Relaxed structures from a DFT study of Si on N's site in BN (F-43m)

They can include metastable forms and reference structures, such as a clean host or a free molecule. Learned potentials proposed many of the starting structures, and made any amorphous part.

A periodic cell (B140N139Si, charge +3), relaxed in r2SCAN:
280
Lattice="0 -10.829 -7.2194 10.829 7.2194 0 7.2194 0 10.829" pbc="T T T"
N 2.691 -8.137 -6.311
N 9.942 -4.497 -6.312
Si 0.904 -9.933 -6.23
B 3.644 -9.044 -5.403
B 1.788 -7.184 -5.404
B 5.421 -7.221 -5.416
B 7.212 -5.413 -5.416
B 8.989 -3.592 -5.406
B 10.623 -1.593 -5.31
N 2.747 -9.94 -4.487
N 0.892 -8.089 -4.493
N 4.514 -8.126 -4.518
N 2.704 -6.318 -4.516
N 6.317 -6.317 -4.518
N 4.509 -4.513 -4.514
N 8.121 -4.508 -4.519
N 6.31 -2.705 -4.511
N 9.897 -2.696 -4.498
B 1.807 -9.028 -3.588
B 3.61 -7.223 -3.611
B 7.223 -7.22 -3.614
B 1.801 -5.409 -3.606
B 5.412 -5.416 -3.612
B 9.025 -5.413 -3.613
B 3.608 -3.609 -3.609
B 7.209 -3.607 -3.608
B 10.834 -3.61 -3.589
B 5.408 -1.802 -3.606
B 8.983 -1.778 -3.575
B 10.802 0.039 -3.574
N 2.706 -8.126 -2.709
N 6.32 -8.123 -2.711
N 4.51 -6.323 -2.712
N 8.125 -6.314 -2.714
N 2.706 -4.515 -2.708
N 6.315 -4.514 -2.712
N 9.929 -4.507 -2.713
N 4.509 -2.708 -2.706
N 8.111 -2.703 -2.703
N 11.732 -2.707 -2.712
N 6.311 -0.9 -2.702
N 9.918 -0.894 -2.7
N 8.114 0.906 -2.702
N 11.729 0.91 -2.699
B 3.614 -9.028 -1.801
B 5.417 -7.222 -1.809
B 3.611 -5.421 -1.806
B 7.22 -5.414 -1.809
B 10.832 -5.413 -1.806
B 1.808 -3.622 -1.805
B 5.415 -3.614 -1.805
B 9.022 -3.605 -1.802
B 12.638 -3.614 -1.8
B 3.614 -1.811 -1.805
B 7.212 -1.802 -1.795
B 10.825 -1.8 -1.797
B 5.42 -0.003 -1.801
B 9.015 0.008 -1.792
B 12.632 -0.001 -1.798
B 7.216 1.804 -1.804
B 10.823 1.808 -1.796
N 4.514 -8.124 -0.903
N 8.124 -8.12 -0.906
N 2.708 -6.321 -0.904
N 6.32 -6.321 -0.906
N 9.928 -6.312 -0.909
N 4.516 -4.52 -0.906
N 8.125 -4.511 -0.908
N 11.732 -4.51 -0.907
N 2.71 -2.717 -0.904
N 6.318 -2.711 -0.902
N 9.926 -2.704 -0.905
N 13.536 -2.709 -0.906
N 0.909 -0.904 -0.9
N 4.517 -0.906 -0.902
N 8.118 -0.9 -0.9
N 11.73 -0.903 -0.904
N 6.315 0.903 -0.901
N 9.923 0.906 -0.9
N 8.117 2.707 -0.902
N 11.731 2.707 -0.901
N 9.921 4.506 -0.907
B 5.414 -9.024 -0.009
B 3.609 -7.222 0.001
B 7.221 -7.219 -0.011
B 5.42 -5.42 -0.002
B 9.031 -5.402 -0.012
B 12.635 -5.411 -0.008
B 3.622 -3.629 0.001
B 7.225 -3.611 -0.001
B 10.83 -3.603 -0.003
B 14.43 -3.615 -0.011
B 1.832 -1.852 0.014
B 5.429 -1.817 0.004
B 9.023 -1.803 0.002
B 12.631 -1.804 0.001
B 3.653 -0.028 0.017
B 7.223 -0.002 0.005
B 10.826 -0.001 0.003
B 5.429 1.8 0.001
B 9.023 1.801 0.003
B 12.635 1.797 0.002
B 7.213 3.601 -0.007
B 10.832 3.592 0.003
B 8.972 5.364 -0.041
N 6.32 -8.126 0.904
N 4.516 -6.321 0.902
N 8.125 -6.314 0.896
N 11.733 -6.312 0.897
N 2.712 -4.519 0.902
N 6.328 -4.521 0.9
N 9.929 -4.508 0.897
N 13.534 -4.511 0.898
N 4.543 -2.739 0.903
N 8.124 -2.709 0.902
N 11.731 -2.705 0.9
N 15.337 -2.708 0.898
N 2.792 -0.989 0.911
N 6.321 -0.907 0.904
N 9.926 -0.903 0.901
N 13.534 -0.904 0.901
N 4.519 0.896 0.904
N 8.122 0.903 0.902
N 11.731 0.901 0.901
N 6.316 2.707 0.9
N 9.927 2.707 0.901
N 8.121 4.513 0.899
N 11.739 4.504 0.904
B 7.221 -9.024 1.769
B 5.41 -7.216 1.803
B 9.058 -7.163 1.751
B 3.612 -5.42 1.806
B 7.222 -5.407 1.802
B 10.84 -5.393 1.79
B 5.434 -3.627 1.807
B 9.027 -3.604 1.803
B 12.63 -3.603 1.8
B 16.189 -3.643 1.751
B 3.673 -1.869 1.818
B 7.227 -1.808 1.807
B 10.826 -1.802 1.804
B 14.426 -1.8 1.802
B 5.435 -0.013 1.814
B 9.026 -0.002 1.805
B 12.629 0 1.805
B 7.226 1.801 1.805
B 10.83 1.798 1.806
B 9.027 3.601 1.805
B 12.645 3.588 1.813
B 10.848 5.378 1.817
B 2.008 -0.207 1.912
N 6.313 -9.919 2.706
N 8.115 -8.115 2.705
N 6.316 -6.312 2.705
N 9.932 -6.309 2.7
N 4.517 -4.518 2.708
N 8.125 -4.513 2.707
N 11.733 -4.508 2.705
N 15.334 -4.516 2.7
N 6.327 -2.715 2.71
N 9.926 -2.707 2.707
N 13.534 -2.706 2.706
N 4.533 -0.919 2.716
N 8.124 -0.903 2.708
N 11.729 -0.902 2.706
N 15.333 -0.9 2.705
N 6.322 0.901 2.708
N 9.926 0.902 2.706
N 13.532 0.903 2.706
N 8.123 2.708 2.703
N 11.732 2.704 2.707
N 9.93 4.512 2.701
N 13.551 4.492 2.715
N 11.746 6.276 2.733
B 9.245 -8.792 3.368
B 7.195 -7.173 3.62
B 10.879 -7.167 3.569
B 5.406 -5.405 3.612
B 9.023 -5.396 3.609
B 12.637 -5.403 3.601
B 7.223 -3.608 3.612
B 10.827 -3.602 3.608
B 14.421 -3.604 3.608
B 5.433 -1.818 3.618
B 9.025 -1.803 3.609
B 12.625 -1.8 3.61
B 16.196 -1.779 3.62
B 3.652 -0.027 3.644
B 7.226 -0.004 3.61
B 10.827 0 3.608
B 14.421 0.01 3.61
B 5.426 1.8 3.612
B 9.027 1.802 3.606
B 12.63 1.802 3.611
B 10.832 3.601 3.611
B 14.447 3.596 3.618
B 12.658 5.372 3.644
N 8.117 -6.31 4.513
N 11.73 -6.316 4.509
N 6.315 -4.512 4.514
N 9.926 -4.511 4.512
N 13.534 -4.51 4.51
N 4.517 -2.712 4.516
N 8.124 -2.708 4.514
N 11.728 -2.706 4.513
N 15.332 -2.7 4.513
N 6.324 -0.906 4.517
N 9.925 -0.901 4.513
N 13.529 -0.898 4.514
N 17.063 -0.82 4.517
N 4.526 0.899 4.521
N 8.124 0.903 4.511
N 11.728 0.903 4.513
N 15.311 0.928 4.514
N 9.927 2.708 4.509
N 13.53 2.71 4.515
N 11.733 4.502 4.519
N 13.546 6.307 4.519
B 7.208 -5.399 5.421
B 10.825 -5.406 5.414
B 5.412 -3.611 5.415
B 9.023 -3.604 5.414
B 12.626 -3.605 5.415
B 7.223 -1.808 5.412
B 10.825 -1.801 5.413
B 14.416 -1.793 5.422
B 5.425 -0.007 5.418
B 9.025 0 5.409
B 12.625 0.004 5.415
B 16.179 0.061 5.428
B 7.223 1.804 5.408
B 10.829 1.805 5.409
B 14.42 1.82 5.418
B 9.027 3.612 5.406
B 12.635 3.604 5.419
B 14.445 5.404 5.42
N 8.12 -4.511 6.318
N 6.317 -2.711 6.318
N 9.925 -2.706 6.319
N 8.122 -0.904 6.319
N 11.727 -0.9 6.321
N 15.32 -0.889 6.325
N 6.321 0.901 6.319
N 9.927 0.904 6.317
N 13.527 0.907 6.321
N 17.131 0.92 6.326
N 11.731 2.708 6.318
N 15.335 2.712 6.32
N 13.536 4.511 6.318
N 15.343 6.313 6.317
B 7.212 -3.617 7.213
B 9.025 -1.806 7.212
B 7.22 -0.003 7.202
B 10.827 0 7.213
B 14.421 0.01 7.23
B 9.027 1.808 7.199
B 12.637 1.811 7.213
B 16.229 1.816 7.228
B 10.84 3.624 7.2
B 14.434 3.608 7.215
B 16.233 5.401 7.203
N 8.121 -2.711 8.121
N 6.311 -0.909 8.117
N 9.922 -0.9 8.127
N 8.122 0.903 8.119
N 11.731 0.903 8.123
N 9.933 2.715 8.114
N 13.534 2.709 8.122
N 17.141 2.709 8.125
N 15.337 4.51 8.12
B 7.185 -1.859 8.974
B 9.022 0.001 8.991
B 10.88 1.841 8.974
B 12.646 3.621 9.009
B 16.229 3.594 9.015
B 14.423 5.407 9.008
N 9.922 0.894 9.935
N 11.736 2.713 9.921
N 13.535 4.514 9.923
B 17.821 6.996 10.587

A periodic cell (B140N139Si, atomic moments summing to 0.8 μB), relaxed in r2SCAN:
280
Lattice="0 -10.829 -7.2194 10.829 7.2194 0 7.2194 0 10.829" pbc="T T T"
Si 0.902 -9.927 -6.276
N 2.722 -8.108 -6.321
N 9.912 -4.525 -6.321
B 3.619 -9.036 -5.404
B 1.794 -7.211 -5.406
B 5.416 -7.22 -5.414
B 7.217 -5.413 -5.415
B 9.015 -3.597 -5.406
B 10.688 -1.659 -5.279
N 4.516 -8.122 -4.511
N 2.709 -6.314 -4.513
N 6.317 -6.317 -4.513
N 4.514 -4.512 -4.515
N 8.118 -4.511 -4.512
N 6.316 -2.706 -4.514
N 9.867 -2.695 -4.452
N 2.766 -9.937 -4.449
N 0.891 -8.061 -4.45
B 1.807 -9.019 -3.594
B 3.609 -7.22 -3.61
B 7.22 -7.218 -3.61
B 1.805 -5.412 -3.607
B 5.414 -5.415 -3.612
B 9.024 -5.412 -3.609
B 3.613 -3.611 -3.613
B 7.214 -3.608 -3.607
B 10.824 -3.611 -3.595
B 5.415 -1.805 -3.612
B 8.992 -1.8 -3.577
B 10.826 0.033 -3.576
N 2.71 -8.117 -2.699
N 6.32 -8.121 -2.708
N 4.512 -6.317 -2.71
N 8.122 -6.316 -2.709
N 2.711 -4.513 -2.71
N 6.315 -4.513 -2.709
N 9.922 -4.513 -2.7
N 4.514 -2.709 -2.711
N 8.101 -2.704 -2.688
N 11.729 -2.705 -2.704
N 6.314 -0.902 -2.706
N 9.916 -0.891 -2.69
N 8.116 0.906 -2.703
N 11.73 0.925 -2.686
B 3.613 -9.022 -1.801
B 5.415 -7.218 -1.809
B 3.611 -5.416 -1.807
B 7.219 -5.413 -1.809
B 10.827 -5.417 -1.801
B 1.808 -3.615 -1.809
B 5.415 -3.611 -1.806
B 9.019 -3.606 -1.801
B 12.633 -3.611 -1.805
B 3.614 -1.81 -1.809
B 7.21 -1.805 -1.796
B 10.824 -1.799 -1.802
B 5.419 -0.003 -1.807
B 9.018 0.006 -1.796
B 12.633 0.007 -1.798
B 7.217 1.805 -1.804
B 10.827 1.816 -1.794
N 0.906 -0.95 -0.962
N 4.512 -8.118 -0.905
N 8.123 -8.121 -0.908
N 2.708 -6.313 -0.9
N 6.317 -6.316 -0.909
N 9.926 -6.315 -0.905
N 4.514 -4.516 -0.905
N 8.12 -4.508 -0.906
N 11.73 -4.511 -0.902
N 2.713 -2.716 -0.907
N 6.314 -2.71 -0.899
N 9.924 -2.704 -0.901
N 13.532 -2.706 -0.907
N 4.519 -0.909 -0.906
N 8.117 -0.9 -0.896
N 11.729 -0.898 -0.901
N 6.315 0.901 -0.901
N 9.923 0.908 -0.896
N 8.118 2.707 -0.901
N 11.732 2.714 -0.897
N 9.923 4.507 -0.908
B 5.411 -9.021 -0.01
B 3.609 -7.216 -0.001
B 7.219 -7.214 -0.012
B 5.416 -5.416 -0.003
B 9.025 -5.405 -0.011
B 12.633 -5.414 -0.002
B 3.617 -3.618 -0.001
B 7.22 -3.61 0
B 10.828 -3.607 -0.002
B 14.43 -3.61 -0.011
B 1.819 -1.821 0
B 5.419 -1.813 0.003
B 9.023 -1.803 0.001
B 12.631 -1.801 -0.003
B 3.625 -0.015 0.001
B 7.218 -0.001 0.004
B 10.826 0.004 0.002
B 5.415 1.802 0
B 9.022 1.807 0.004
B 12.634 1.807 0.002
B 7.214 3.606 -0.001
B 10.829 3.612 0.002
B 9.006 5.399 -0.006
N 6.313 -8.116 0.888
N 4.512 -6.315 0.9
N 8.123 -6.301 0.881
N 11.732 -6.316 0.899
N 2.709 -4.513 0.903
N 6.322 -4.517 0.899
N 9.928 -4.509 0.898
N 13.533 -4.511 0.898
N 4.533 -2.731 0.904
N 8.122 -2.708 0.903
N 11.731 -2.705 0.9
N 15.324 -2.705 0.881
N 2.77 -0.967 0.911
N 6.318 -0.905 0.905
N 9.926 -0.901 0.903
N 13.533 -0.899 0.899
N 4.513 0.897 0.904
N 8.12 0.903 0.905
N 11.729 0.905 0.902
N 6.314 2.705 0.903
N 9.925 2.71 0.904
N 8.114 4.507 0.901
N 11.735 4.513 0.904
B 7.213 -9.017 1.775
B 5.412 -7.216 1.799
B 9.025 -7.189 1.767
B 3.61 -5.414 1.804
B 7.221 -5.412 1.798
B 10.832 -5.409 1.799
B 5.425 -3.621 1.804
B 9.025 -3.609 1.803
B 12.633 -3.607 1.801
B 16.212 -3.609 1.767
B 3.644 -1.84 1.807
B 7.221 -1.808 1.806
B 10.829 -1.804 1.803
B 14.432 -1.801 1.797
B 5.418 -0.007 1.811
B 9.024 0 1.805
B 12.631 0.003 1.802
B 7.219 1.804 1.807
B 10.827 1.806 1.805
B 9.023 3.609 1.807
B 12.638 3.607 1.809
B 10.839 5.407 1.815
B 1.947 -0.143 1.942
N 6.271 -9.924 2.647
N 8.121 -8.077 2.647
N 6.314 -6.311 2.7
N 9.931 -6.311 2.698
N 4.514 -4.515 2.706
N 8.124 -4.514 2.705
N 11.734 -4.509 2.703
N 15.334 -4.513 2.699
N 6.323 -2.713 2.709
N 9.928 -2.707 2.705
N 13.536 -2.705 2.703
N 4.528 -0.913 2.718
N 8.123 -0.904 2.707
N 11.73 -0.901 2.704
N 15.333 -0.896 2.699
N 6.319 0.901 2.709
N 9.926 0.902 2.707
N 13.532 0.905 2.704
N 8.121 2.707 2.708
N 11.729 2.707 2.708
N 9.924 4.51 2.709
N 13.544 4.497 2.716
N 11.741 6.259 2.769
B 9.148 -8.901 3.413
B 7.207 -7.205 3.608
B 10.847 -7.203 3.602
B 5.41 -5.41 3.607
B 9.025 -5.415 3.606
B 12.638 -5.409 3.606
B 7.222 -3.613 3.608
B 10.83 -3.609 3.606
B 14.438 -3.606 3.606
B 5.423 -1.811 3.614
B 9.025 -1.807 3.608
B 12.633 -1.803 3.606
B 16.228 -1.791 3.607
B 3.641 -0.003 3.643
B 7.221 -0.003 3.611
B 10.829 0 3.607
B 14.431 0.008 3.606
B 5.42 1.803 3.614
B 9.024 1.804 3.609
B 12.632 1.807 3.609
B 10.828 3.606 3.614
B 14.441 3.604 3.612
B 12.635 5.384 3.643
N 8.119 -6.318 4.509
N 11.739 -6.31 4.51
N 6.317 -4.513 4.51
N 9.928 -4.514 4.508
N 13.538 -4.509 4.51
N 4.515 -2.712 4.514
N 8.125 -2.711 4.51
N 11.733 -2.708 4.507
N 15.34 -2.701 4.51
N 6.324 -0.907 4.515
N 9.928 -0.904 4.508
N 13.534 -0.9 4.508
N 17.083 -0.839 4.518
N 4.533 0.901 4.533
N 8.123 0.901 4.511
N 11.731 0.902 4.509
N 15.32 0.923 4.51
N 9.925 2.705 4.511
N 13.531 2.709 4.514
N 11.73 4.494 4.532
N 13.544 6.308 4.527
B 7.215 -5.415 5.415
B 10.831 -5.413 5.413
B 5.414 -3.612 5.413
B 9.027 -3.613 5.41
B 12.635 -3.608 5.412
B 7.223 -1.81 5.412
B 10.832 -1.807 5.409
B 14.435 -1.798 5.416
B 5.425 -0.002 5.422
B 9.026 -0.003 5.41
B 12.634 0.001 5.411
B 16.209 0.034 5.414
B 7.222 1.804 5.412
B 10.83 1.803 5.412
B 14.43 1.814 5.412
B 9.025 3.611 5.411
B 12.632 3.603 5.422
B 14.441 5.409 5.419
N 8.123 -4.517 6.311
N 6.318 -2.712 6.312
N 9.931 -2.711 6.31
N 8.126 -0.907 6.313
N 11.734 -0.905 6.31
N 15.325 -0.893 6.324
N 6.323 0.902 6.318
N 9.929 0.9 6.311
N 13.535 0.905 6.313
N 17.136 0.917 6.325
N 11.733 2.703 6.317
N 15.337 2.711 6.318
N 13.536 4.509 6.321
N 15.343 6.313 6.317
B 7.219 -3.62 7.209
B 9.029 -1.813 7.208
B 7.222 -0.004 7.212
B 10.836 -0.004 7.208
B 14.432 0.004 7.221
B 9.028 1.806 7.209
B 12.641 1.803 7.212
B 16.238 1.811 7.223
B 10.832 3.612 7.211
B 14.438 3.61 7.22
B 16.242 5.409 7.212
N 8.124 -2.726 8.101
N 6.313 -0.91 8.107
N 9.934 -0.91 8.107
N 8.125 0.901 8.111
N 11.748 0.899 8.104
N 9.933 2.711 8.106
N 13.537 2.708 8.121
N 17.142 2.71 8.124
N 15.34 4.512 8.121
B 7.221 -1.838 8.987
B 9.033 -0.01 8.995
B 10.861 1.803 8.988
B 12.637 3.611 9.02
B 16.239 3.607 9.023
B 14.434 5.414 9.019
N 9.973 0.898 9.869
N 11.738 2.709 9.92
N 13.536 4.513 9.924
B 17.927 7.096 10.632

A periodic cell (B140N139Si, charge +2, atomic moments summing to 2.3 μB), relaxed in r2SCAN:
280
Lattice="0 -10.829 -7.2194 10.829 7.2194 0 7.2194 0 10.829" pbc="T T T"
Si 0.902 -9.926 -6.316
N 2.74 -8.089 -6.32
N 9.893 -4.545 -6.32
B 3.641 -9.022 -5.412
B 1.808 -7.188 -5.412
B 5.421 -7.216 -5.415
B 7.212 -5.416 -5.415
B 8.992 -3.611 -5.412
B 10.649 -1.625 -5.234
N 2.741 -9.929 -4.479
N 0.9 -8.088 -4.479
N 4.516 -8.121 -4.511
N 2.708 -6.313 -4.512
N 6.316 -6.316 -4.512
N 4.512 -4.509 -4.512
N 8.117 -4.511 -4.512
N 6.314 -2.705 -4.51
N 9.892 -2.703 -4.479
B 1.807 -9.021 -3.579
B 3.612 -7.217 -3.607
B 7.221 -7.219 -3.611
B 1.805 -5.408 -3.606
B 5.413 -5.414 -3.61
B 9.021 -5.416 -3.608
B 3.609 -3.608 -3.61
B 7.209 -3.609 -3.606
B 10.826 -3.611 -3.58
B 8.981 -1.786 -3.568
B 10.81 0.041 -3.568
N 2.708 -8.121 -2.704
N 6.32 -8.122 -2.708
N 4.511 -6.318 -2.708
N 8.122 -6.315 -2.709
N 2.707 -4.513 -2.707
N 6.314 -4.512 -2.707
N 9.926 -4.51 -2.706
N 4.51 -2.707 -2.705
N 8.108 -2.704 -2.696
N 11.73 -2.706 -2.704
N 6.312 -0.901 -2.703
N 9.918 -0.894 -2.695
N 8.116 0.905 -2.703
N 11.729 0.914 -2.695
B 3.614 -9.024 -1.799
B 5.416 -7.22 -1.807
B 3.609 -5.417 -1.804
B 7.219 -5.412 -1.807
B 10.83 -5.415 -1.801
B 1.805 -3.617 -1.807
B 5.413 -3.611 -1.803
B 9.02 -3.605 -1.799
B 12.636 -3.613 -1.796
B 3.611 -1.808 -1.806
B 7.21 -1.801 -1.793
B 10.824 -1.799 -1.792
B 5.418 0.001 -1.806
B 9.014 0.008 -1.791
B 12.633 0.004 -1.795
B 7.216 1.806 -1.803
B 10.823 1.811 -1.794
N 4.513 -8.122 -0.903
N 8.124 -8.119 -0.906
N 2.707 -6.317 -0.9
N 6.318 -6.317 -0.906
N 9.928 -6.312 -0.907
N 4.512 -4.516 -0.902
N 8.122 -4.508 -0.906
N 11.732 -4.511 -0.905
N 2.708 -2.712 -0.902
N 6.314 -2.708 -0.898
N 9.925 -2.704 -0.902
N 13.535 -2.707 -0.906
N 0.9 -0.936 -0.935
N 4.514 -0.904 -0.901
N 8.117 -0.9 -0.897
N 11.73 -0.9 -0.901
N 6.315 0.902 -0.901
N 9.923 0.906 -0.897
N 8.117 2.705 -0.902
N 11.73 2.708 -0.899
N 9.918 4.502 -0.909
B 5.413 -9.025 -0.008
B 3.61 -7.22 0.002
B 7.221 -7.215 -0.011
B 5.417 -5.417 -0.001
B 9.028 -5.403 -0.01
B 12.635 -5.413 -0.004
B 3.614 -3.62 0.001
B 7.221 -3.608 0.001
B 10.83 -3.604 0
B 14.431 -3.613 -0.009
B 1.807 -1.837 -0.002
B 5.421 -1.809 0.004
B 9.023 -1.802 0.005
B 12.632 -1.804 0.001
B 3.64 -0.004 -0.001
B 7.219 0.001 0.005
B 10.826 0.001 0.005
B 5.423 1.807 -0.003
B 9.02 1.803 0.004
B 12.633 1.802 0.004
B 7.211 3.602 -0.004
B 10.824 3.598 0
B 8.982 5.374 -0.017
N 6.318 -8.121 0.898
N 4.514 -6.319 0.903
N 8.125 -6.306 0.889
N 11.734 -6.313 0.896
N 2.71 -4.516 0.905
N 6.321 -4.516 0.902
N 9.929 -4.506 0.897
N 13.534 -4.512 0.897
N 4.523 -2.721 0.906
N 8.122 -2.707 0.903
N 11.732 -2.705 0.901
N 15.331 -2.708 0.89
N 2.74 -0.937 0.906
N 6.317 -0.904 0.906
N 9.926 -0.901 0.904
N 13.535 -0.902 0.901
N 4.516 0.901 0.904
N 8.12 0.903 0.905
N 11.731 0.902 0.903
N 6.314 2.706 0.902
N 9.924 2.706 0.904
N 8.109 4.501 0.901
N 11.731 4.507 0.904
B 7.218 -9.022 1.772
B 5.413 -7.218 1.802
B 9.043 -7.178 1.762
B 7.224 -5.408 1.8
B 10.838 -5.4 1.794
B 5.427 -3.62 1.809
B 9.027 -3.605 1.803
B 12.632 -3.606 1.801
B 16.204 -3.627 1.763
B 3.652 -1.847 1.824
B 7.224 -1.807 1.808
B 10.828 -1.803 1.805
B 14.43 -1.804 1.8
B 5.428 -0.005 1.81
B 9.025 -0.001 1.807
B 12.631 -0.001 1.806
B 7.221 1.803 1.806
B 10.828 1.801 1.806
B 14.441 1.8 1.807
B 9.02 3.601 1.806
B 12.638 3.595 1.81
B 10.826 5.383 1.808
B 1.986 -0.181 1.985
N 6.284 -9.929 2.674
N 8.125 -8.089 2.673
N 6.319 -6.315 2.706
N 9.935 -6.305 2.698
N 4.516 -4.517 2.709
N 8.125 -4.512 2.706
N 11.735 -4.507 2.704
N 15.331 -4.518 2.699
N 6.323 -2.712 2.71
N 9.928 -2.706 2.706
N 13.535 -2.706 2.705
N 4.524 -0.911 2.716
N 8.123 -0.903 2.708
N 11.731 -0.902 2.707
N 15.338 -0.902 2.706
N 6.319 0.901 2.71
N 9.927 0.902 2.707
N 13.535 0.901 2.708
N 8.121 2.706 2.707
N 11.732 2.705 2.709
N 9.926 4.509 2.708
N 13.544 4.5 2.715
N 11.734 6.284 2.739
B 9.205 -8.844 3.429
B 7.218 -7.189 3.607
B 10.87 -7.177 3.591
B 5.414 -5.411 3.611
B 9.03 -5.402 3.605
B 12.64 -5.404 3.604
B 7.225 -3.61 3.611
B 10.831 -3.604 3.607
B 14.427 -3.61 3.604
B 5.429 -1.815 3.618
B 9.026 -1.805 3.609
B 12.63 -1.803 3.609
B 16.212 -1.802 3.607
B 7.225 -0.003 3.611
B 10.828 -0.001 3.609
B 14.43 0.003 3.609
B 5.424 1.804 3.613
B 9.025 1.802 3.609
B 12.633 1.801 3.611
B 10.829 3.601 3.613
B 14.447 3.597 3.617
B 12.652 5.373 3.65
B 3.652 -0.019 3.65
N 8.123 -6.313 4.511
N 11.743 -6.304 4.51
N 6.318 -4.514 4.512
N 9.929 -4.51 4.511
N 13.538 -4.509 4.511
N 4.516 -2.713 4.515
N 8.124 -2.709 4.512
N 11.731 -2.706 4.511
N 15.336 -2.706 4.512
N 6.322 -0.906 4.515
N 9.927 -0.903 4.512
N 13.534 -0.901 4.512
N 17.113 -0.87 4.515
N 4.525 0.9 4.523
N 8.123 0.902 4.512
N 11.731 0.902 4.512
N 15.331 0.911 4.513
N 9.927 2.706 4.511
N 13.535 2.706 4.514
N 11.733 4.502 4.521
N 13.544 6.309 4.521
B 7.216 -5.406 5.416
B 10.833 -5.405 5.414
B 5.416 -3.613 5.416
B 9.026 -3.608 5.412
B 12.631 -3.606 5.414
B 7.223 -1.809 5.413
B 10.828 -1.804 5.412
B 14.424 -1.8 5.418
B 5.425 -0.006 5.421
B 9.026 -0.001 5.41
B 12.63 0.001 5.413
B 16.202 0.04 5.433
B 7.223 1.804 5.411
B 10.83 1.804 5.411
B 14.431 1.811 5.417
B 9.027 3.611 5.41
B 12.636 3.602 5.421
B 14.446 5.404 5.423
N 8.122 -4.515 6.315
N 6.317 -2.712 6.315
N 9.927 -2.708 6.315
N 8.123 -0.905 6.316
N 11.73 -0.902 6.316
N 15.329 -0.895 6.325
N 6.321 0.901 6.318
N 9.928 0.903 6.315
N 13.535 0.904 6.316
N 17.138 0.912 6.325
N 11.733 2.706 6.315
N 15.339 2.708 6.318
N 13.537 4.51 6.318
N 15.342 6.313 6.316
B 7.216 -3.618 7.212
B 9.025 -1.81 7.211
B 12.629 -1.803 7.221
B 7.219 -0.005 7.208
B 10.832 -0.001 7.21
B 14.426 0.008 7.228
B 9.029 1.809 7.205
B 12.64 1.807 7.212
B 16.233 1.813 7.227
B 10.837 3.618 7.207
B 14.437 3.608 7.218
B 16.238 5.404 7.209
N 8.121 -2.72 8.111
N 6.311 -0.911 8.111
N 9.927 -0.904 8.118
N 8.123 0.902 8.117
N 11.741 0.903 8.111
N 9.934 2.715 8.109
N 13.537 2.708 8.119
N 17.142 2.706 8.123
N 15.338 4.509 8.119
B 7.202 -1.847 8.984
B 9.027 -0.004 8.992
B 10.868 1.823 8.983
B 12.642 3.617 9.014
B 16.233 3.599 9.019
B 14.429 5.409 9.014
N 9.959 0.904 9.894
N 11.741 2.715 9.919
N 13.535 4.513 9.922
B 17.869 7.039 10.649

A periodic cell (B64N63Si, charge +3), relaxed in HSE06:
128
Lattice="-7.2194 0 7.2194 0 7.2194 7.2194 -7.2194 7.2194 0" pbc="T T T"
B -1.836 0.02 1.815
B -3.621 1.81 1.81
B -1.846 3.652 1.813
B -3.566 5.369 1.813
B -0.204 2.021 1.917
B -5.209 7.003 1.918
N -2.715 2.713 2.713
N -4.503 4.5 2.714
N -6.302 6.277 2.732
N -8.149 8.132 2.725
B -1.831 1.826 3.636
B -3.606 3.611 3.608
B -0.019 3.639 3.636
B -9.024 5.413 3.609
B -5.395 5.381 3.637
B -1.807 5.41 3.608
B -7.214 7.218 3.631
B -3.581 7.196 3.636
B -5.417 9.02 3.63
N -4.508 2.708 4.513
N -6.316 4.504 4.517
N -2.707 4.51 4.514
N -8.119 6.319 4.506
N -4.506 6.309 4.516
N -9.931 8.12 4.517
N -6.315 8.12 4.509
N -8.126 9.931 4.516
B -3.568 1.833 5.376
B -1.804 3.608 5.406
B -5.388 3.651 5.376
B -7.219 5.421 5.418
B -3.61 5.414 5.407
B -0.026 5.37 5.375
B -9.016 7.217 5.419
B -5.413 7.218 5.422
B -1.846 7.188 5.375
B -7.219 9.022 5.422
B -3.616 9.024 5.419
B -5.412 10.819 5.418
N -6.322 2.71 6.32
N -8.12 4.517 6.311
N -4.507 4.515 6.314
N -9.921 6.317 6.312
N -6.315 6.317 6.315
N -2.709 6.312 6.315
N -11.739 8.112 6.328
N -8.12 8.121 6.315
N -4.512 8.12 6.315
N -9.923 9.929 6.314
N -6.317 9.924 6.314
N -8.124 11.725 6.314
B -5.172 2.054 6.962
B -0.245 6.968 6.958
B -3.57 3.648 7.185
B -7.24 3.652 7.232
B -9.02 5.417 7.221
B -5.418 5.429 7.223
B -1.842 5.372 7.183
B -10.789 7.195 7.234
B -7.216 7.22 7.223
B -3.624 7.224 7.222
B -9.01 9.016 7.223
B -5.416 9.021 7.223
B -1.844 9.045 7.234
B -7.213 10.811 7.224
B -3.611 10.823 7.22
B -5.391 12.59 7.233
N -8.192 2.781 8.122
N -9.925 4.51 8.12
N -6.32 4.52 8.121
N -11.658 6.24 8.123
N -8.121 6.316 8.121
N -4.512 6.318 8.121
N -9.92 8.115 8.122
N -6.316 8.121 8.121
N -2.713 8.125 8.122
N -11.745 9.913 8.13
N -8.12 9.922 8.12
N -4.511 9.924 8.121
N -9.925 11.73 8.126
N -6.311 11.722 8.122
N -8.104 13.549 8.131
Si -13.538 8.115 8.222
B -5.434 3.644 9.036
B -7.225 5.427 9.029
B -3.618 5.423 9.029
B -9.011 7.211 9.03
B -5.418 7.223 9.024
B -10.796 9.002 9.035
B -7.214 9.018 9.024
B -9.014 10.817 9.029
B -5.407 10.813 9.03
B -7.197 12.596 9.038
N -8.129 4.522 9.933
N -9.916 6.308 9.933
N -6.318 6.318 9.927
N -11.699 8.107 9.947
N -8.119 8.118 9.927
N -4.513 8.122 9.927
N -9.926 9.921 9.922
N -6.314 9.922 9.928
N -13.548 9.962 9.949
N -11.735 11.732 9.922
N -8.118 11.728 9.923
N -9.926 13.54 9.921
B -5.416 5.421 10.827
B -7.218 7.218 10.817
B -3.616 7.22 10.827
B -9.016 9.021 10.826
B -5.413 9.022 10.817
B -10.828 10.828 10.829
B -7.216 10.819 10.827
N -8.123 6.313 11.731
N -9.919 8.121 11.737
N -6.316 8.12 11.728
N -11.733 9.922 11.725
N -8.117 9.921 11.734
N -13.536 11.735 11.737
N -9.925 11.73 11.726
N -11.735 13.539 11.734
B -5.419 7.221 12.603
B -7.213 9.021 12.603
B -9.026 10.831 12.633
B -10.826 12.63 12.633
N -8.115 8.129 13.544
N -9.93 9.923 13.531
N -11.731 11.724 13.531
N -13.53 13.534 13.54
